Relaxed structures: B2NP

Biaxial strain was applied to B2NP in the (001) plane. Positive strain is tensile. Indices refer to the conventional cell of the ordered crystal (P-4m2). The atoms and the rest of the lattice relaxed, so that the only stress is the imposed one.

B2NP (P-4m2), relaxed in PBEsol (VASP):
{"group": "P-4m2", "cell": {"a": 2.886, "c": 4.134}, "sites": [["B", "2g", 0, 0.5, 0.2944], ["N", "1d", 0, 0, 0.5], ["P", "1b", 0.5, 0.5, 0]]}

B2NP (P-4m2), relaxed in LAK (VASP):
{"group": "P-4m2", "cell": {"a": 2.919, "c": 4.157}, "sites": [["B", "2g", 0, 0.5, 0.2894], ["N", "1d", 0, 0, 0.5], ["P", "1b", 0.5, 0.5, 0]]}

B2NP (P-4m2), +0.8% biaxial strain in the (001) plane, relaxed in PBEsol (VASP):
{"group": "P-4m2", "cell": {"a": 2.909, "c": 4.119}, "sites": [["B", "2g", 0, 0.5, 0.2939], ["N", "1d", 0, 0, 0.5], ["P", "1b", 0.5, 0.5, 0]]}

B2NP (P-4m2), +0.8% biaxial strain in the (001) plane, relaxed in LAK (VASP):
{"group": "P-4m2", "cell": {"a": 2.942, "c": 4.144}, "sites": [["B", "2g", 0, 0.5, 0.2888], ["N", "1d", 0, 0, 0.5], ["P", "1b", 0.5, 0.5, 0]]}

B2NP (P-4m2), +1.6% biaxial strain in the (001) plane, relaxed in PBEsol (VASP):
{"group": "P-4m2", "cell": {"a": 2.932, "c": 4.103}, "sites": [["B", "2g", 0, 0.5, 0.2934], ["N", "1d", 0, 0, 0.5], ["P", "1b", 0.5, 0.5, 0]]}

B2NP (P-4m2), +1.6% biaxial strain in the (001) plane, relaxed in LAK (VASP):
{"group": "P-4m2", "cell": {"a": 2.965, "c": 4.131}, "sites": [["B", "2g", 0, 0.5, 0.2881], ["N", "1d", 0, 0, 0.5], ["P", "1b", 0.5, 0.5, 0]]}

B2NP (P-4m2), +2.4% biaxial strain in the (001) plane, relaxed in PBEsol (VASP):
{"group": "P-4m2", "cell": {"a": 2.955, "c": 4.087}, "sites": [["B", "2g", 0, 0.5, 0.2929], ["N", "1d", 0, 0, 0.5], ["P", "1b", 0.5, 0.5, 0]]}

B2NP (P-4m2), +2.4% biaxial strain in the (001) plane, relaxed in LAK (VASP):
{"group": "P-4m2", "cell": {"a": 2.989, "c": 4.119}, "sites": [["B", "2g", 0, 0.5, 0.2875], ["N", "1d", 0, 0, 0.5], ["P", "1b", 0.5, 0.5, 0]]}

B2NP (P-4m2), +2.4% biaxial strain in the (001) plane, other dimensions held, relaxed in PBEsol (VASP):
{"group": "P-4m2", "cell": {"a": 2.955, "c": 4.134}, "sites": [["B", "2g", 0, 0.5, 0.2925], ["N", "1d", 0, 0, 0.5], ["P", "1b", 0.5, 0.5, 0]]}

B2NP (P-4m2), +2.4% biaxial strain in the (001) plane, other dimensions held, relaxed in LAK (VASP):
{"group": "P-4m2", "cell": {"a": 2.989, "c": 4.157}, "sites": [["B", "2g", 0, 0.5, 0.2872], ["N", "1d", 0, 0, 0.5], ["P", "1b", 0.5, 0.5, 0]]}
